AgBa2TlI6 (R3)

This crystal was modelled from KBa2TlI6 (R3) by replacing K by Ag.

The geometry is from r2SCAN (our DFT code, 500 eV cutoff) under symmetry constraints. Single-point runs followed with the hybrid HSE06 (VASP). Values from PBEsol (our DFT code) and the machine-learned potential PET-MAD-S 1.6 follow a separate relaxation.

Computing times, on virtual CPUs of a shared Intel Xeon server
Method | k-points | One run
r2SCAN (our DFT code) | 4×4×4 | 2.8 min on 2 CPUs
PBEsol (our DFT code) | 4×4×4 | 1.7 min on 1 CPU
TASK (VASP) | 4×4×4 | not given
r2SCAN+D4 (our DFT code) | 4×4×4 | 86 s on 4 CPUs
HISS (our DFT code) | 2×2×2 | 2.6 min on 1 CPU
HSE06 (VASP) | 2×2×2 | not given
HSE06+BSE (VASP) | 3×3×3 | not given
PET-MAD-S 1.6 | n/a | under 1 s on 1 CPU
One run is the wall time to compute the 10-atom cell from scratch, at fixed geometry with those k-points, plus any analysis of its bands, orbitals and charges, which differs between methods. The time of a method with +BSE in its name includes its semilocal bands and screening, but not the run whose gap it borrows.

Spin-orbit coupling is left out of the properties listed below, though the crystal holds I and Tl. The formation energy's elemental references include the I2 molecule.

Trigonal, R3 (No. 146, hexagonal axes), with a = 8.451 Å, c = 22.763 Å
Ag 3a (0, 0, 0.9864)
I 9b (0.3827, 0.0334, 0.2352), 9b (0.2910, 0.3187, 0.0602)
Ba 3a (0, 0, 0.2999), 3a (0, 0, 0.7935)
Tl 3a (0, 0, 0.4918)

Ba has 6 I at 3.44 to 3.50 Å; Tl has 6 I at 3.40 to 3.57 Å; Ag has 6 I at 3.08 to 3.13 Å.

At 0 K, r2SCAN finds no imaginary vibration at the zone centre.

Property | r2SCAN | HSE06 | PBEsol | PET-MAD-S 1.6
Band gap (eV) | 3.07 | 3.57 | 2.42 | n/a
Formation energy (eV/atom) | −1.547 | n/a | −1.367 | −1.556
Volume per atom (Å³) | 46.94 | n/a | 43.99 | 46.38
Mean static permittivity | 9.5 | n/a | 9.8 | n/a
Bulk modulus (GPa) | n/a | n/a | 18 | 17
Harmonic-mean hole mass (m_e) | 0.96 | n/a | 0.80 | n/a
Mean electronic permittivity | 3.89 | n/a | 4.57 | n/a
Shear modulus (GPa) | n/a | n/a | 4 | 4

In r2SCAN the gap is indirect; the valence edge is mainly I p; the conduction edge is mainly Ag s and Tl p. Excitons were added by the Bethe-Salpeter equation (HSE06+BSE, in VASP), on r2SCAN bands moved rigidly to the gap of HSE06. In tests, such excitons' binding energies lay 10 to 90% above those of published calculations. The ions are held still. In a polar crystal their screening weakens the real binding, at times severalfold if it is well under 1 eV. The equation's k-mesh and limited bands can put its refractive index 5% off, or 10% near the absorption edge. HSE06's gap is often 1 to 3 eV too narrow in a wide-gap crystal, and about 1 eV in a thin film, which puts the excitons too low by as much, and an index up to 15% too high. In HSE06+BSE, the lowest direct exciton's binding energy is 0.96 eV and the mean refractive index at 589 nm is 2.31. The binding energy counts from the smallest direct gap, and that exciton is dark or weak.